Relaxed structures: Ga3AlAs3Sb

In Ga3AlAs3Sb, every As atom was replaced by N or P. Each began in the structure of Ga3AlAs3Sb, and the atoms and the lattice relaxed within its symmetry.

Ga3AlP3Sb (Pmm2), held on the lattice of Ga3AlAs3Sb, relaxed in LDA:
{"group": "Pmm2", "cell": {"a": 4.053, "b": 4.054, "c": 11.43}, "sites": [["Al", "1a", 0, 0, 0.9791], ["Ga", "1a", 0, 0, 0.5068], ["Ga", "1d", 0.5, 0.5, 0.2712], ["Ga", "1d", 0.5, 0.5, 0.7418], ["P", "1b", 0, 0.5, 0.3891], ["P", "1b", 0, 0.5, 0.8607], ["P", "1c", 0.5, 0, 0.6244], ["Sb", "1c", 0.5, 0, 0.1268]]}
